Relaxed structures: YAl

In YAl, every Al atom was replaced by Zn, In or Au. Each began in the structure of YAl, and the atoms and the lattice relaxed within its symmetry.

YAl (Cmcm), relaxed in PBEsol (our DFT code):
{"group": "Cmcm", "cell": {"a": 3.745, "b": 11.548, "c": 4.414}, "sites": [["Al", "4c", 0, 0.4321, 0.75], ["Y", "4c", 0, 0.1538, 0.75]]}

YAl (Cmcm), relaxed in LDA (VASP):
{"group": "Cmcm", "cell": {"a": 3.654, "b": 11.501, "c": 4.398}, "sites": [["Al", "4c", 0, 0.4328, 0.75], ["Y", "4c", 0, 0.1556, 0.75]]}

YAl (Cmcm), relaxed in SCAN+rVV10 (VASP):
{"group": "Cmcm", "cell": {"a": 3.939, "b": 11.47, "c": 4.355}, "sites": [["Al", "4c", 0, 0.4313, 0.75], ["Y", "4c", 0, 0.1504, 0.75]]}

YZn (Cmcm), relaxed in PBEsol (our DFT code):
{"group": "Cmcm", "cell": {"a": 3.631, "b": 11.171, "c": 4.418}, "sites": [["Y", "4c", 0, 0.1509, 0.75], ["Zn", "4c", 0, 0.4316, 0.75]]}

YZn (Cmcm), relaxed in HSE06 (our DFT code):
{"group": "Cmcm", "cell": {"a": 3.78, "b": 11.272, "c": 4.498}, "sites": [["Y", "4c", 0, 0.1506, 0.75], ["Zn", "4c", 0, 0.4301, 0.75]]}

YIn (Cmcm), relaxed in PBEsol (our DFT code):
{"group": "Cmcm", "cell": {"a": 3.903, "b": 11.794, "c": 4.627}, "sites": [["In", "4c", 0, 0.4211, 0.75], ["Y", "4c", 0, 0.1522, 0.75]]}

YIn (Cmcm), relaxed in HSE06 (our DFT code) (doubtful: it relaxed to a cell whose proportions differ from the given one's by over 8%):
{"group": "Cmcm", "cell": {"a": 4.572, "b": 11.414, "c": 4.352}, "sites": [["In", "4c", 0, 0.4164, 0.25], ["Y", "4c", 0, 0.1366, 0.25]]}

YAu (Cmcm), relaxed in PBEsol (our DFT code):
{"group": "Cmcm", "cell": {"a": 3.69, "b": 10.851, "c": 4.606}, "sites": [["Au", "4c", 0, 0.4136, 0.75], ["Y", "4c", 0, 0.1393, 0.75]]}

YAu (Cmcm), relaxed in LDA (VASP):
{"group": "Cmcm", "cell": {"a": 3.65, "b": 10.773, "c": 4.561}, "sites": [["Au", "4c", 0, 0.4132, 0.75], ["Y", "4c", 0, 0.1393, 0.75]]}

YZn (Cmcm), held on the lattice of YAl, relaxed in PBEsol (our DFT code):
{"group": "Cmcm", "cell": {"a": 3.745, "b": 11.548, "c": 4.414}, "sites": [["Y", "4c", 0, 0.1492, 0.75], ["Zn", "4c", 0, 0.4323, 0.75]]}

YZn (Cmcm), held on the lattice of YAl, relaxed in HSE06 (our DFT code) (doubtful: it relaxed to a cell whose proportions differ from the given one's by over 8%):
{"group": "Cmcm", "cell": {"a": 4.089, "b": 11.373, "c": 4.319}, "sites": [["Y", "4c", 0, 0.1481, 0.75], ["Zn", "4c", 0, 0.429, 0.75]]}
